Relaxed structures: Zr2SSeTe2

Hydrostatic pressure was applied to Zr2SSeTe2. The atoms and the lattice relaxed at each pressure.

Zr2SSeTe2 (P3m1), relaxed in LDA (Quantum ESPRESSO):
{"group": "P3m1", "cell": {"a": 3.735, "c": 12.458}, "sites": [["S", "1b", "1/3", "2/3", 0.6223], ["Se", "1b", "1/3", "2/3", 0.1314], ["Te", "1c", "2/3", "1/3", 0.3637], ["Te", "1c", "2/3", "1/3", 0.8565], ["Zr", "1a", 0, 0, 0.0089], ["Zr", "1a", 0, 0, 0.5172]]}

Zr2SSeTe2 (P3m1), at 0.5 GPa, relaxed in r2SCAN+D3(BJ) (our DFT code):
{"group": "P3m1", "cell": {"a": 3.841, "c": 12.698}, "sites": [["S", "1b", "1/3", "2/3", 0.6184], ["Se", "1b", "1/3", "2/3", 0.1256], ["Te", "1c", "2/3", "1/3", 0.3692], ["Te", "1c", "2/3", "1/3", 0.8609], ["Zr", "1a", 0, 0, 0.0082], ["Zr", "1a", 0, 0, 0.5177]]}

Zr2SSeTe2 (P3m1), at 0.5 GPa, relaxed in rVV10 (our DFT code):
{"group": "P3m1", "cell": {"a": 3.87, "c": 12.757}, "sites": [["S", "1b", "1/3", "2/3", 0.6198], ["Se", "1b", "1/3", "2/3", 0.1277], ["Te", "1c", "2/3", "1/3", 0.3672], ["Te", "1c", "2/3", "1/3", 0.8585], ["Zr", "1a", 0, 0, 0.0082], ["Zr", "1a", 0, 0, 0.5186]]}

Zr2SSeTe2 (P3m1), at 0.5 GPa, relaxed in LDA (Quantum ESPRESSO):
{"group": "P3m1", "cell": {"a": 3.721, "c": 12.37}, "sites": [["S", "1b", "1/3", "2/3", 0.6239], ["Se", "1b", "1/3", "2/3", 0.1326], ["Te", "1c", "2/3", "1/3", 0.3626], ["Te", "1c", "2/3", "1/3", 0.8549], ["Zr", "1a", 0, 0, 0.0087], ["Zr", "1a", 0, 0, 0.5174]]}

Zr2SSeTe2 (P3m1), at 0.5 GPa, relaxed in HSE06+D3(BJ) (our DFT code):
{"group": "P3m1", "cell": {"a": 3.764, "c": 12.224}, "sites": [["S", "1b", "1/3", "2/3", 0.624], ["Se", "1b", "1/3", "2/3", 0.1324], ["Te", "1c", "2/3", "1/3", 0.3631], ["Te", "1c", "2/3", "1/3", 0.8552], ["Zr", "1a", 0, 0, 0.0083], ["Zr", "1a", 0, 0, 0.5171]]}

Zr2SSeTe2 (P3m1), at 1 GPa, relaxed in r2SCAN+D3(BJ) (our DFT code):
{"group": "P3m1", "cell": {"a": 3.829, "c": 12.588}, "sites": [["S", "1b", "1/3", "2/3", 0.6197], ["Se", "1b", "1/3", "2/3", 0.127], ["Te", "1c", "2/3", "1/3", 0.3679], ["Te", "1c", "2/3", "1/3", 0.8595], ["Zr", "1a", 0, 0, 0.0081], ["Zr", "1a", 0, 0, 0.5178]]}

Zr2SSeTe2 (P3m1), at 1 GPa, relaxed in rVV10 (our DFT code):
{"group": "P3m1", "cell": {"a": 3.857, "c": 12.665}, "sites": [["S", "1b", "1/3", "2/3", 0.6211], ["Se", "1b", "1/3", "2/3", 0.1289], ["Te", "1c", "2/3", "1/3", 0.3661], ["Te", "1c", "2/3", "1/3", 0.8573], ["Zr", "1a", 0, 0, 0.008], ["Zr", "1a", 0, 0, 0.5186]]}

Zr2SSeTe2 (P3m1), at 1 GPa, relaxed in LDA (Quantum ESPRESSO):
{"group": "P3m1", "cell": {"a": 3.708, "c": 12.297}, "sites": [["S", "1b", "1/3", "2/3", 0.6252], ["Se", "1b", "1/3", "2/3", 0.1337], ["Te", "1c", "2/3", "1/3", 0.3616], ["Te", "1c", "2/3", "1/3", 0.8536], ["Zr", "1a", 0, 0, 0.0086], ["Zr", "1a", 0, 0, 0.5174]]}

Zr2SSeTe2 (P3m1), at 1 GPa, relaxed in HSE06+D3(BJ) (our DFT code):
{"group": "P3m1", "cell": {"a": 3.752, "c": 12.16}, "sites": [["S", "1b", "1/3", "2/3", 0.625], ["Se", "1b", "1/3", "2/3", 0.1332], ["Te", "1c", "2/3", "1/3", 0.3623], ["Te", "1c", "2/3", "1/3", 0.8542], ["Zr", "1a", 0, 0, 0.0082], ["Zr", "1a", 0, 0, 0.5171]]}

Zr2SSeTe2 (P3m1), at 1.5 GPa, relaxed in r2SCAN+D3(BJ) (our DFT code):
{"group": "P3m1", "cell": {"a": 3.818, "c": 12.497}, "sites": [["S", "1b", "1/3", "2/3", 0.6208], ["Se", "1b", "1/3", "2/3", 0.1281], ["Te", "1c", "2/3", "1/3", 0.3668], ["Te", "1c", "2/3", "1/3", 0.8583], ["Zr", "1a", 0, 0, 0.0081], ["Zr", "1a", 0, 0, 0.5179]]}

Zr2SSeTe2 (P3m1), at 1.5 GPa, relaxed in rVV10 (our DFT code):
{"group": "P3m1", "cell": {"a": 3.844, "c": 12.586}, "sites": [["S", "1b", "1/3", "2/3", 0.6221], ["Se", "1b", "1/3", "2/3", 0.1299], ["Te", "1c", "2/3", "1/3", 0.3651], ["Te", "1c", "2/3", "1/3", 0.8562], ["Zr", "1a", 0, 0, 0.008], ["Zr", "1a", 0, 0, 0.5187]]}

Zr2SSeTe2 (P3m1), at 1.5 GPa, relaxed in LDA (Quantum ESPRESSO):
{"group": "P3m1", "cell": {"a": 3.696, "c": 12.234}, "sites": [["S", "1b", "1/3", "2/3", 0.6263], ["Se", "1b", "1/3", "2/3", 0.1346], ["Te", "1c", "2/3", "1/3", 0.3607], ["Te", "1c", "2/3", "1/3", 0.8525], ["Zr", "1a", 0, 0, 0.0085], ["Zr", "1a", 0, 0, 0.5174]]}

Zr2SSeTe2 (P3m1), at 1.5 GPa, relaxed in HSE06+D3(BJ) (our DFT code):
{"group": "P3m1", "cell": {"a": 3.741, "c": 12.102}, "sites": [["S", "1b", "1/3", "2/3", 0.6259], ["Se", "1b", "1/3", "2/3", 0.134], ["Te", "1c", "2/3", "1/3", 0.3615], ["Te", "1c", "2/3", "1/3", 0.8534], ["Zr", "1a", 0, 0, 0.0081], ["Zr", "1a", 0, 0, 0.5171]]}
